Relaxed structures: Ga2NSb

A uniaxial stress strained Ga2NSb along [100]. Positive strain is tensile. Indices refer to the conventional cell of the ordered crystal (Pmc21). The atoms and the rest of the lattice relaxed, so that the only stress is the imposed one.

Ga2NSb (Pmc21), relaxed in optPBE-vdW (VASP):
{"group": "Pmc2_1", "cell": {"a": 3.723, "b": 6.805, "c": 6.225}, "sites": [["Ga", "2a", 0, 0.3865, 0.4483], ["Ga", "2b", 0.5, 0.2369, 0.0494], ["N", "2a", 0, 0.3665, 0.1258], ["Sb", "2b", 0.5, 0.1613, 0.6265]]}

Ga2NSb (Pmc21), relaxed in HISS (our DFT code):
{"group": "Pmc2_1", "cell": {"a": 3.69, "b": 6.523, "c": 6.073}, "sites": [["Ga", "2a", 0, 0.3838, 0.4478], ["Ga", "2b", 0.5, 0.2336, 0.0498], ["N", "2a", 0, 0.3636, 0.1249], ["Sb", "2b", 0.5, 0.1657, 0.6274]]}

Ga2NSb (Pmc21), -2.4% uniaxial strain along [100], relaxed in r2SCAN (our DFT code):
{"group": "Pmc2_1", "cell": {"a": 3.605, "b": 6.686, "c": 6.157}, "sites": [["Ga", "2a", 0, 0.3873, 0.4467], ["Ga", "2b", 0.5, 0.2348, 0.0493], ["N", "2a", 0, 0.3659, 0.1256], ["Sb", "2b", 0.5, 0.1612, 0.6285]]}

Ga2NSb (Pmc21), -2.4% uniaxial strain along [100], relaxed in PBEsol (our DFT code):
{"group": "Pmc2_1", "cell": {"a": 3.554, "b": 6.724, "c": 6.155}, "sites": [["Ga", "2a", 0, 0.3882, 0.4456], ["Ga", "2b", 0.5, 0.2367, 0.0492], ["N", "2a", 0, 0.3677, 0.1255], ["Sb", "2b", 0.5, 0.1563, 0.6297]]}

Ga2NSb (Pmc21), -2.4% uniaxial strain along [100], relaxed in optPBE-vdW (VASP):
{"group": "Pmc2_1", "cell": {"a": 3.634, "b": 6.877, "c": 6.251}, "sites": [["Ga", "2a", 0, 0.387, 0.4481], ["Ga", "2b", 0.5, 0.2371, 0.0478], ["N", "2a", 0, 0.3687, 0.1262], ["Sb", "2b", 0.5, 0.1572, 0.6279]]}

Ga2NSb (Pmc21), -2.4% uniaxial strain along [100], relaxed in HSE06 (our DFT code):
{"group": "Pmc2_1", "cell": {"a": 3.606, "b": 6.681, "c": 6.146}, "sites": [["Ga", "2a", 0, 0.3873, 0.4461], ["Ga", "2b", 0.5, 0.2354, 0.0501], ["N", "2a", 0, 0.3664, 0.1252], ["Sb", "2b", 0.5, 0.1602, 0.6286]]}

Ga2NSb (Pmc21), -2.4% uniaxial strain along [100], relaxed in HISS (our DFT code):
{"group": "Pmc2_1", "cell": {"a": 3.603, "b": 6.587, "c": 6.098}, "sites": [["Ga", "2a", 0, 0.3846, 0.4471], ["Ga", "2b", 0.5, 0.2347, 0.0489], ["N", "2a", 0, 0.3663, 0.1253], ["Sb", "2b", 0.5, 0.1612, 0.6287]]}

Ga2NSb (Pmc21), -1.2% uniaxial strain along [100], relaxed in r2SCAN (our DFT code):
{"group": "Pmc2_1", "cell": {"a": 3.65, "b": 6.651, "c": 6.141}, "sites": [["Ga", "2a", 0, 0.3865, 0.4471], ["Ga", "2b", 0.5, 0.2348, 0.0498], ["N", "2a", 0, 0.365, 0.1253], ["Sb", "2b", 0.5, 0.1629, 0.6278]]}

Ga2NSb (Pmc21), -1.2% uniaxial strain along [100], relaxed in PBEsol (our DFT code):
{"group": "Pmc2_1", "cell": {"a": 3.597, "b": 6.687, "c": 6.139}, "sites": [["Ga", "2a", 0, 0.3881, 0.4459], ["Ga", "2b", 0.5, 0.2366, 0.0503], ["N", "2a", 0, 0.3661, 0.1252], ["Sb", "2b", 0.5, 0.159, 0.6286]]}

Ga2NSb (Pmc21), -1.2% uniaxial strain along [100], relaxed in optPBE-vdW (VASP):
{"group": "Pmc2_1", "cell": {"a": 3.679, "b": 6.841, "c": 6.238}, "sites": [["Ga", "2a", 0, 0.3867, 0.4483], ["Ga", "2b", 0.5, 0.2371, 0.0486], ["N", "2a", 0, 0.3675, 0.126], ["Sb", "2b", 0.5, 0.1594, 0.6271]]}

Ga2NSb (Pmc21), -1.2% uniaxial strain along [100], relaxed in HSE06 (our DFT code):
{"group": "Pmc2_1", "cell": {"a": 3.65, "b": 6.643, "c": 6.13}, "sites": [["Ga", "2a", 0, 0.3863, 0.4466], ["Ga", "2b", 0.5, 0.2356, 0.0505], ["N", "2a", 0, 0.3655, 0.125], ["Sb", "2b", 0.5, 0.1618, 0.6279]]}

Ga2NSb (Pmc21), -1.2% uniaxial strain along [100], relaxed in HISS (our DFT code):
{"group": "Pmc2_1", "cell": {"a": 3.648, "b": 6.553, "c": 6.083}, "sites": [["Ga", "2a", 0, 0.3839, 0.4477], ["Ga", "2b", 0.5, 0.2346, 0.0491], ["N", "2a", 0, 0.3652, 0.1252], ["Sb", "2b", 0.5, 0.1633, 0.628]]}

Ga2NSb (Pmc21), +1.2% uniaxial strain along [100], relaxed in r2SCAN (our DFT code):
{"group": "Pmc2_1", "cell": {"a": 3.738, "b": 6.586, "c": 6.114}, "sites": [["Ga", "2a", 0, 0.3853, 0.4477], ["Ga", "2b", 0.5, 0.235, 0.0506], ["N", "2a", 0, 0.3632, 0.1251], ["Sb", "2b", 0.5, 0.1662, 0.6266]]}

Ga2NSb (Pmc21), +1.2% uniaxial strain along [100], relaxed in PBEsol (our DFT code):
{"group": "Pmc2_1", "cell": {"a": 3.685, "b": 6.618, "c": 6.107}, "sites": [["Ga", "2a", 0, 0.3872, 0.4463], ["Ga", "2b", 0.5, 0.2369, 0.052], ["N", "2a", 0, 0.364, 0.1246], ["Sb", "2b", 0.5, 0.1629, 0.6272]]}

Ga2NSb (Pmc21), +1.2% uniaxial strain along [100], relaxed in optPBE-vdW (VASP):
{"group": "Pmc2_1", "cell": {"a": 3.768, "b": 6.767, "c": 6.212}, "sites": [["Ga", "2a", 0, 0.386, 0.4485], ["Ga", "2b", 0.5, 0.2368, 0.0499], ["N", "2a", 0, 0.3655, 0.1256], ["Sb", "2b", 0.5, 0.1632, 0.6259]]}

Ga2NSb (Pmc21), +1.2% uniaxial strain along [100], relaxed in HSE06 (our DFT code):
{"group": "Pmc2_1", "cell": {"a": 3.739, "b": 6.575, "c": 6.105}, "sites": [["Ga", "2a", 0, 0.3851, 0.4473], ["Ga", "2b", 0.5, 0.2355, 0.0512], ["N", "2a", 0, 0.3635, 0.1247], ["Sb", "2b", 0.5, 0.1656, 0.6268]]}

Ga2NSb (Pmc21), +1.2% uniaxial strain along [100], relaxed in HISS (our DFT code):
{"group": "Pmc2_1", "cell": {"a": 3.736, "b": 6.495, "c": 6.062}, "sites": [["Ga", "2a", 0, 0.3834, 0.4482], ["Ga", "2b", 0.5, 0.2337, 0.0501], ["N", "2a", 0, 0.3627, 0.125], ["Sb", "2b", 0.5, 0.1673, 0.6267]]}

Ga2NSb (Pmc21), +2.4% uniaxial strain along [100], relaxed in r2SCAN (our DFT code):
{"group": "Pmc2_1", "cell": {"a": 3.783, "b": 6.556, "c": 6.102}, "sites": [["Ga", "2a", 0, 0.385, 0.448], ["Ga", "2b", 0.5, 0.2349, 0.0511], ["N", "2a", 0, 0.3622, 0.1249], ["Sb", "2b", 0.5, 0.1679, 0.6259]]}

Ga2NSb (Pmc21), +2.4% uniaxial strain along [100], relaxed in PBEsol (our DFT code):
{"group": "Pmc2_1", "cell": {"a": 3.729, "b": 6.585, "c": 6.092}, "sites": [["Ga", "2a", 0, 0.3868, 0.4465], ["Ga", "2b", 0.5, 0.237, 0.0527], ["N", "2a", 0, 0.363, 0.1243], ["Sb", "2b", 0.5, 0.1646, 0.6265]]}

Ga2NSb (Pmc21), +2.4% uniaxial strain along [100], relaxed in optPBE-vdW (VASP):
{"group": "Pmc2_1", "cell": {"a": 3.813, "b": 6.733, "c": 6.2}, "sites": [["Ga", "2a", 0, 0.3856, 0.4487], ["Ga", "2b", 0.5, 0.2365, 0.0505], ["N", "2a", 0, 0.3646, 0.1255], ["Sb", "2b", 0.5, 0.165, 0.6254]]}

Ga2NSb (Pmc21), +2.4% uniaxial strain along [100], relaxed in HSE06 (our DFT code):
{"group": "Pmc2_1", "cell": {"a": 3.783, "b": 6.547, "c": 6.093}, "sites": [["Ga", "2a", 0, 0.3849, 0.4475], ["Ga", "2b", 0.5, 0.2353, 0.0518], ["N", "2a", 0, 0.3624, 0.1245], ["Sb", "2b", 0.5, 0.1676, 0.6261]]}

Ga2NSb (Pmc21), +2.4% uniaxial strain along [100], relaxed in HISS (our DFT code):
{"group": "Pmc2_1", "cell": {"a": 3.78, "b": 6.468, "c": 6.052}, "sites": [["Ga", "2a", 0, 0.3831, 0.4485], ["Ga", "2b", 0.5, 0.2336, 0.0505], ["N", "2a", 0, 0.3618, 0.1249], ["Sb", "2b", 0.5, 0.1689, 0.6261]]}

Ga2NSb (Pmc21), +2.4% uniaxial strain along [100], other dimensions held, relaxed in r2SCAN (our DFT code):
{"group": "Pmc2_1", "cell": {"a": 3.783, "b": 6.617, "c": 6.127}, "sites": [["Ga", "2a", 0, 0.3856, 0.4484], ["Ga", "2b", 0.5, 0.235, 0.0507], ["N", "2a", 0, 0.3632, 0.1253], ["Sb", "2b", 0.5, 0.1674, 0.6256]]}

Ga2NSb (Pmc21), +2.4% uniaxial strain along [100], other dimensions held, relaxed in PBEsol (our DFT code):
{"group": "Pmc2_1", "cell": {"a": 3.729, "b": 6.653, "c": 6.123}, "sites": [["Ga", "2a", 0, 0.3875, 0.4469], ["Ga", "2b", 0.5, 0.2372, 0.0522], ["N", "2a", 0, 0.364, 0.1248], ["Sb", "2b", 0.5, 0.1642, 0.6261]]}

Ga2NSb (Pmc21), +2.4% uniaxial strain along [100], other dimensions held, relaxed in optPBE-vdW (VASP):
{"group": "Pmc2_1", "cell": {"a": 3.813, "b": 6.804, "c": 6.226}, "sites": [["Ga", "2a", 0, 0.3862, 0.4492], ["Ga", "2b", 0.5, 0.2371, 0.05], ["N", "2a", 0, 0.3657, 0.126], ["Sb", "2b", 0.5, 0.1643, 0.6249]]}

Ga2NSb (Pmc21), +2.4% uniaxial strain along [100], other dimensions held, relaxed in HSE06 (our DFT code):
{"group": "Pmc2_1", "cell": {"a": 3.783, "b": 6.608, "c": 6.118}, "sites": [["Ga", "2a", 0, 0.3855, 0.448], ["Ga", "2b", 0.5, 0.2353, 0.0513], ["N", "2a", 0, 0.3633, 0.1249], ["Sb", "2b", 0.5, 0.167, 0.6258]]}

Ga2NSb (Pmc21), +2.4% uniaxial strain along [100], other dimensions held, relaxed in HISS (our DFT code):
{"group": "Pmc2_1", "cell": {"a": 3.78, "b": 6.524, "c": 6.073}, "sites": [["Ga", "2a", 0, 0.3837, 0.4489], ["Ga", "2b", 0.5, 0.2335, 0.0501], ["N", "2a", 0, 0.3627, 0.1252], ["Sb", "2b", 0.5, 0.1685, 0.6257]]}
